Computed properties of MgZnSiGeO6 (Cm)

This crystal was modelled from MgSiO3 (Cmcm) by making a 1 + 1 superlattice of Si and Ge (001) planes, then replacing 50% of the Mg by Zn in an ordered pattern.

Method
The geometry is from HSE06 (VASP, 520 eV cutoff) under symmetry constraints. Values from r2SCAN (VASP) follow a separate relaxation.

Computing times, on virtual CPUs of a shared Intel Xeon server
Method | k-points | One run
HSE06 (VASP) | 5×5×2 | 5.3 min on 16 CPUs
r2SCAN (VASP) | 9×9×4 | 4.2 min on 2 CPUs
rSCAN (VASP) | 9×9×4 | 8.2 min on 2 CPUs
Hartree-Fock (VASP) | 5×5×2 | 5.6 min on 16 CPUs
RPA@r2SCAN (VASP) | n/a | 2.1 h on 16 CPUs
One run is the wall time to compute the 10-atom cell from scratch, at fixed geometry with those k-points, plus any analysis of its bands, orbitals and charges, which differs between methods. Semilocal runs correct the energies, forces and stresses of HSE06 (VASP) for a coarse k-mesh, and a single run's time leaves them out. The RPA's time for a cell covers about twenty starts of its program, on the primitive cell and several k-meshes, which count as one run.

A machine-learned potential finds that this structure, once disturbed, distorts and gains at least 47 meV per atom. The HSE06 k-mesh is coarse, which can put its gap about 0.1 eV off.

Properties
Band gap (eV): HSE06 gives 4.87, r2SCAN gives 3.63
Formation energy (eV/atom): HSE06 gives −2.104, r2SCAN gives −2.238
Volume per atom (Å³): HSE06 gives 8.70, r2SCAN gives 8.73
Harmonic-mean electron mass (m_e): r2SCAN gives 0.320

In HSE06 the gap is indirect. Hartree-Fock typically makes a semiconductor's gap 5.9 eV too wide. Hartree-Fock in the program VASP disagrees on the band gap, giving 14.38 eV. VdW-DF2 in the program VASP disagrees on the volume per atom, giving 9.56 Å³.

Stability
At 0 K, PBEsol in the program VASP finds it unstable against strain. The RPA's numerical error is about 5 meV per atom in a crystal with a clear gap and 15 in one without, or at times three times that, so it doesn't resolve smaller differences. In RPA@r2SCAN (VASP), at the HSE06 geometry, this crystal's formation energy from the elements is −2.275 eV/atom.

Structure
data_MgZnSiGeO6
_symmetry_space_group_name_H-M 'Cm'
_symmetry_Int_Tables_number 8
_cell_length_a 9.286
_cell_length_b 2.744
_cell_length_c 6.836
_cell_angle_alpha 90
_cell_angle_beta 91.8
_cell_angle_gamma 90
loop_
_atom_site_label
_atom_site_fract_x
_atom_site_fract_y
_atom_site_fract_z
O1 0.9246 0 0.2576
O2 0.0778 0 0.7427
O3 0.377 0 0.5557
O4 0.6213 0 0.4496
O5 0.6313 0 0.0598
O6 0.3682 0 0.9349
Zn1 0.2611 0 0.2592
Mg1 0.7388 0 0.7403
Ge1 0.9998 0 0.9983
Si1 0.0002 0 0.5019